Computed properties of InB2N3 (P63/mmc)

InB2N3 was modelled from AlB2N3 (P63/mmc; itself made from BN by substitution) by replacing Al by In.

Structure relaxed by rev-vdW-DF2 in the program VASP.

Computing times, on virtual CPUs of a shared server
Method | k-points | One run
rev-vdW-DF2 (VASP) | 12×12×2 | 3.7 min on 2 CPUs
r2SCAN+rVV10 (VASP) | 12×12×2 | 18 min on 2 CPUs
One run is the wall time to compute the 12-atom cell from scratch, at fixed geometry with those k-points, plus any analysis of its bands, orbitals and charges, which differs between methods.

A machine-learned potential finds that this structure, once disturbed, distorts and gains at least 1233 meV per atom. The density of states is a broadened average over interpolated bands, and can be 20% or more from the value at the Fermi level itself.

data_InB2N3
_symmetry_space_group_name_H-M 'P63/mmc'
_symmetry_Int_Tables_number 194
_cell_length_a 3.055
_cell_length_b 3.055
_cell_length_c 19.397
_cell_angle_alpha 90
_cell_angle_beta 90
_cell_angle_gamma 120
loop_
_atom_site_label
_atom_site_fract_x
_atom_site_fract_y
_atom_site_fract_z
B1 0 0 0.0771
N1 0.3333 0.6667 0.0784
N2 0.6667 0.3333 0.25
In1 0 0 0.25

Property | rev-vdW-DF2
Formation energy (eV/atom) | 0.982
Volume per atom (Å³) | 13.07
Density of states within 0.4 eV of E_F (states/eV per atom) | 0.11

It has no band gap in rev-vdW-DF2, and the states at the Fermi level are mainly B p and N p.

In rev-vdW-DF2 it is unstable against its elements.